Pt5RuGe2Si (Pm)

Pt5RuGe2Si was derived from Pt5PdGe2Si (Pm; itself made from Pt2Ge by substitution) by replacing Pd by Ru.

Method
The geometry is from PBE (VASP, 500 eV cutoff) under symmetry constraints. Values from the machine-learned potential MACE-MPA-0 follow a separate relaxation.

Computing times, on virtual CPUs of a shared server
Method | k-points | One run
PBE (VASP) | 6×9×5 | 3.6 min on 2 CPUs
r2SCAN (VASP) | 6×9×5 | 4.6 min on 12 CPUs
MACE-MPA-0 | n/a | under 1 s on 1 CPU
One run is the wall time to compute the 9-atom cell from scratch, at fixed geometry with those k-points, plus any analysis of its bands, orbitals and charges, which differs between methods.

The density of states is a broadened average over interpolated bands, and can be 20% or more from the value at the Fermi level itself.

Structure
The crystal is monoclinic, Pm (No. 6), with a = 6.413 Å, b = 3.759 Å, c = 6.476 Å, β = 116.6°. Its sites are Si 1a (0.689, 0, 0.363); Ge 1a (0.334, 0, 0.670), 1b (0.995, 1/2, 0.998); Ru 1a (0.997, 0, 0.745); Pt 1b (0.973, 1/2, 0.386), 1b (0.624, 1/2, 0.583), 1b (0.376, 1/2, 0.965), 1a (0.724, 0, 0.017), 1a (0.287, 0, 0.274).

Stability
At 0 K, MACE-MPA-0 finds it unstable, with imaginary vibration in a supercell of 72 atoms (down to 34i cm⁻¹).

Properties
Method | Formation energy (eV/atom) | Volume per atom (Å³) | Bulk modulus (GPa) | Density of states at E_F (states/eV per atom)
PBE | −0.361 | 15.51 | n/a | 0.54
MACE-MPA-0 | −0.399 | 15.24 | 173 | n/a

It has no band gap in PBE, and the states at the Fermi level are mainly Pt d and Ru d.